Hf3Mo2WC3N3 (P31m)

Hf3Mo2WC3N3 was modelled from HfMoCN (P3m1; itself made from NbN by substitution) by replacing 33.3% of the Mo by W in an ordered pattern.

Method
The geometry is from PBEsol (VASP, 520 eV cutoff) under symmetry constraints. Values from the machine-learned potential MACE-MPA-0 follow a separate relaxation.

Computing times, on virtual CPUs of a shared server
Method | k-points | One run
PBEsol (VASP) | 7×7×5 | 4 min on 2 CPUs
r2SCAN (VASP) | 7×7×5 | 4.1 min on 4 CPUs
MACE-MPA-0 | n/a | under 1 s on 1 CPU
One run is the wall time to compute the 12-atom cell from scratch, at fixed geometry with those k-points, plus any analysis of its bands, orbitals and charges, which differs between methods.

The density of states is a broadened average over interpolated bands, and can be 20% or more from the value at the Fermi level itself. The formation energy's elemental references include diamond-cubic C. The k-mesh alone can make changes of about 3% in the density of states, so its trend here is hardly resolved.

Structure
The crystal is trigonal, P31m (No. 157), with a = 5.144 Å, c = 5.736 Å. Its sites are C 3c (0, 0.6678, 0.019); N 3c (0, 0.6688, 0.484); W 1a (0, 0, 0.247); Mo 2b (1/3, 2/3, 0.248); Hf 1a (0, 0, 0.749), 2b (1/3, 2/3, 0.750).

Properties
Formation energy (eV/atom): PBEsol gives −0.744, MACE-MPA-0 gives −0.564
Volume per atom (Å³): PBEsol gives 10.96, MACE-MPA-0 gives 11.31
Bulk modulus (GPa): MACE-MPA-0 gives 240
Density of states within 0.4 eV of E_F (states/eV per atom): PBEsol gives 0.36

It has no band gap in PBEsol.

Stability
At 0 K, MACE-MPA-0 finds no imaginary vibration in a supercell of 48 atoms.